Relaxed structures: W3MoSi8

Films of W3MoSi8 with (010) faces were cut to different thicknesses. Each has the bulk's composition, and bare surfaces. Indices refer to the conventional cell of the ordered crystal (Cmmm). On the tetragonal axes of the simpler crystal in which Mo and W aren't told apart, (010) is of the type {001}. The in-plane lattice was held at the bulk's, and all atoms relaxed.

The (010) surface of W3MoSi8 (Cmmm), 3.9 Å film, relaxed in r2SCAN (VASP):
12
Lattice="9.0846 0 0 0 4.5414 0 0 0 15.5881" pbc="T T F"
Si 0 0 6.559
Si 4.542 0 6.576
Si 2.262 2.271 6.569
Si 6.822 2.271 6.569
W 2.262 0 7.794
W 6.822 0 7.794
W 0 2.271 7.794
Mo 4.542 2.271 7.794
Si 0 0 9.029
Si 4.542 0 9.012
Si 2.262 2.271 9.019
Si 6.822 2.271 9.019

The (010) surface of W3MoSi8 (Cmmm), 3.9 Å film, relaxed in PBEsol (VASP):
12
Lattice="9.058 0 0 0 4.5262 0 0 0 15.5881" pbc="T T F"
Si 0 0 6.556
Si 4.529 0 6.57
Si 2.264 2.263 6.564
Si 6.794 2.263 6.564
W 2.261 0 7.794
W 6.797 0 7.794
W 0 2.263 7.794
Mo 4.529 2.263 7.794
Si 0 0 9.032
Si 4.529 0 9.018
Si 2.264 2.263 9.024
Si 6.794 2.263 9.024

The (010) surface of W3MoSi8 (Cmmm), 7.8 Å film, relaxed in r2SCAN (VASP):
24
Lattice="9.0846 0 0 0 4.5414 0 0 0 19.4971" pbc="T T F"
Si 0 0 6.596
Si 4.542 0 6.621
Si 2.274 2.271 6.605
Si 6.811 2.271 6.605
W 2.272 0 7.829
W 6.812 0 7.829
W 0 2.271 7.835
Mo 4.542 2.271 7.839
Si 0 0 9.118
Si 4.542 0 9.121
Si 2.274 2.271 9.117
Si 6.811 2.271 9.117
Si 2.274 0 10.38
Si 6.811 0 10.38
Si 0 2.271 10.379
Si 4.542 2.271 10.376
W 0 0 11.662
Mo 4.542 0 11.658
W 2.272 2.271 11.668
W 6.812 2.271 11.668
Si 2.274 0 12.892
Si 6.811 0 12.892
Si 0 2.271 12.901
Si 4.542 2.271 12.877

The (010) surface of W3MoSi8 (Cmmm), 7.8 Å film, relaxed in PBEsol (VASP):
24
Lattice="9.058 0 0 0 4.5262 0 0 0 19.4971" pbc="T T F"
Si 0 0 6.577
Si 4.529 0 6.608
Si 2.27 2.263 6.585
Si 6.788 2.263 6.585
W 2.265 0 7.823
W 6.793 0 7.823
W 0 2.263 7.83
Mo 4.529 2.263 7.837
Si 0 0 9.114
Si 4.529 0 9.118
Si 2.269 2.263 9.112
Si 6.789 2.263 9.112
Si 2.269 0 10.385
Si 6.789 0 10.385
Si 0 2.263 10.383
Si 4.529 2.263 10.379
W 0 0 11.667
Mo 4.529 0 11.66
W 2.265 2.263 11.675
W 6.793 2.263 11.675
Si 2.27 0 12.912
Si 6.788 0 12.912
Si 0 2.263 12.92
Si 4.529 2.263 12.889

The (010) surface of W3MoSi8 (Cmmm), 11.7 Å film, relaxed in r2SCAN (VASP):
36
Lattice="9.0846 0 0 0 4.5414 0 0 0 23.4062" pbc="T T F"
Si 0 0 6.595
Si 4.542 0 6.612
Si 2.272 2.271 6.602
Si 6.812 2.271 6.602
W 2.274 0 7.826
W 6.811 0 7.826
W 0 2.271 7.831
Mo 4.542 2.271 7.83
Si 0 0 9.103
Si 4.542 0 9.105
Si 2.275 2.271 9.103
Si 6.809 2.271 9.103
Si 2.274 0 10.402
Si 6.811 0 10.402
Si 0 2.271 10.4
Si 4.542 2.271 10.404
W 0 0 11.703
Mo 4.542 0 11.703
W 2.274 2.271 11.703
W 6.81 2.271 11.703
Si 2.274 0 13.004
Si 6.811 0 13.004
Si 0 2.271 13.006
Si 4.542 2.271 13.002
Si 0 0 14.303
Si 4.542 0 14.302
Si 2.275 2.271 14.303
Si 6.809 2.271 14.303
W 2.274 0 15.58
W 6.811 0 15.58
W 0 2.271 15.575
Mo 4.542 2.271 15.576
Si 0 0 16.811
Si 4.542 0 16.794
Si 2.272 2.271 16.804
Si 6.812 2.271 16.804

The (010) surface of W3MoSi8 (Cmmm), 11.7 Å film, relaxed in PBEsol (VASP):
36
Lattice="9.058 0 0 0 4.5262 0 0 0 23.4062" pbc="T T F"
Si 0 0 6.575
Si 4.529 0 6.597
Si 2.269 2.263 6.583
Si 6.789 2.263 6.583
W 2.268 0 7.815
W 6.79 0 7.815
W 0 2.263 7.82
Mo 4.529 2.263 7.824
Si 0 0 9.095
Si 4.529 0 9.099
Si 2.27 2.263 9.095
Si 6.788 2.263 9.095
Si 2.268 0 10.396
Si 6.79 0 10.396
Si 0 2.263 10.393
Si 4.529 2.263 10.398
W 0 0 11.703
Mo 4.529 0 11.703
W 2.267 2.263 11.703
W 6.791 2.263 11.703
Si 2.268 0 13.01
Si 6.79 0 13.01
Si 0 2.263 13.014
Si 4.529 2.263 13.008
Si 0 0 14.311
Si 4.529 0 14.308
Si 2.27 2.263 14.311
Si 6.788 2.263 14.311
W 2.268 0 15.591
W 6.79 0 15.591
W 0 2.263 15.586
Mo 4.529 2.263 15.582
Si 0 0 16.831
Si 4.529 0 16.809
Si 2.269 2.263 16.823
Si 6.789 2.263 16.823
